Relaxed structures: Cd5S4Te

Films of Cd5S4Te with (11-20) faces were cut to different thicknesses. Each has the bulk's composition, and bare surfaces. Indices refer to the conventional cell of the ordered crystal (R3m). The in-plane lattice was held at the bulk's, and all atoms relaxed.

The (11-20) surface of Cd5S4Te (R3m), 4.2 Å film, relaxed in PBEsol (VASP):
20
Lattice="17.4374 -0.0007 0 -1.0164 7.2215 0 0 0 15.1052" pbc="T T F"
Te 14.494 3.089 5.93
S 11.409 0.057 6.383
S 4.28 1.691 6.411
S 7.348 4.479 6.407
S 0.192 6.125 6.407
Cd 16.838 3.894 7.141
Cd 13.628 0.797 7.208
Cd 6.517 2.313 7.247
Cd 2.434 6.74 7.235
Cd 9.578 5.114 7.253
Cd 10.087 1.503 7.852
Cd 2.942 3.129 7.87
Cd 13.12 4.408 7.897
Cd 6.009 5.923 7.859
Cd 17.346 0.283 7.964
S 7.856 0.869 8.698
S 0.701 2.514 8.698
S 10.901 3.668 8.722
S 3.772 5.302 8.694
Te 13.986 6.7 9.176

The (11-20) surface of Cd5S4Te (R3m), 6.3 Å film, relaxed in PBEsol (VASP):
30
Lattice="17.4374 -0.0007 0 -1.0164 7.2215 0 0 0 17.2104" pbc="T T F"
Te 14.34 3.359 6.027
S 11.125 0.278 6.408
S 4.171 1.785 6.439
S 7.204 4.622 6.438
S 0.193 6.133 6.432
Cd 13.478 0.873 6.753
Cd -0.536 3.819 6.91
Cd 6.509 2.327 6.956
Cd 9.541 5.174 6.962
Cd 2.525 6.691 6.952
S 7.77 0.917 8.605
Cd 10.305 1.255 8.605
S 0.722 2.457 8.605
Cd 3.268 2.771 8.605
S 10.827 3.774 8.605
Cd 13.394 4.033 8.605
S 3.781 5.285 8.605
Cd 6.314 5.611 8.605
Te 13.996 6.765 8.605
Cd -0.649 7.131 8.605
Cd 9.541 5.174 10.249
Cd 6.509 2.327 10.254
Cd -0.536 3.819 10.301
Cd 2.525 6.691 10.259
Cd 13.478 0.873 10.458
S 11.125 0.278 10.803
S 4.171 1.785 10.771
S 7.204 4.622 10.773
S 0.193 6.133 10.778
Te 14.34 3.359 11.183

The (11-20) surface of Cd5S4Te (R3m), 8.4 Å film, relaxed in PBEsol (VASP):
40
Lattice="17.4374 -0.0007 0 -1.0164 7.2215 0 0 0 19.3156" pbc="T T F"
Te 14.406 3.304 5.819
S 11.137 0.27 6.396
S 4.217 1.759 6.435
S 7.172 4.613 6.432
S 0.195 6.138 6.446
Cd 13.47 0.935 6.823
Cd 16.834 3.858 7.014
Cd 6.5 2.354 7.141
Cd 9.46 5.221 7.096
Cd 2.482 6.733 7.127
Cd 13.259 4.141 8.214
Cd 3.207 2.853 8.441
Cd 0.267 0.004 8.482
Cd 10.288 1.316 8.5
Cd 6.222 5.689 8.477
S 7.775 0.948 8.739
S 0.694 2.517 8.668
S 10.771 3.816 8.67
Te 13.923 6.8 8.695
S 3.722 5.33 8.752
S 11.279 0.206 10.645
S 4.23 1.719 10.563
Te 14.431 3.189 10.621
S 7.266 4.559 10.577
S 0.186 6.127 10.647
Cd 6.73 2.078 10.838
Cd -0.241 3.614 10.834
Cd 9.78 4.927 10.816
Cd 2.698 6.463 10.875
Cd 13.767 0.53 11.102
Cd 9.968 1.61 12.22
Cd 2.99 3.122 12.189
Cd 5.992 5.965 12.175
Cd 17.342 0.247 12.302
Cd 12.962 4.546 12.492
S 7.681 1.002 12.883
S 0.704 2.527 12.869
S 10.628 3.881 12.919
S 3.708 5.37 12.881
Te 13.897 6.915 13.496
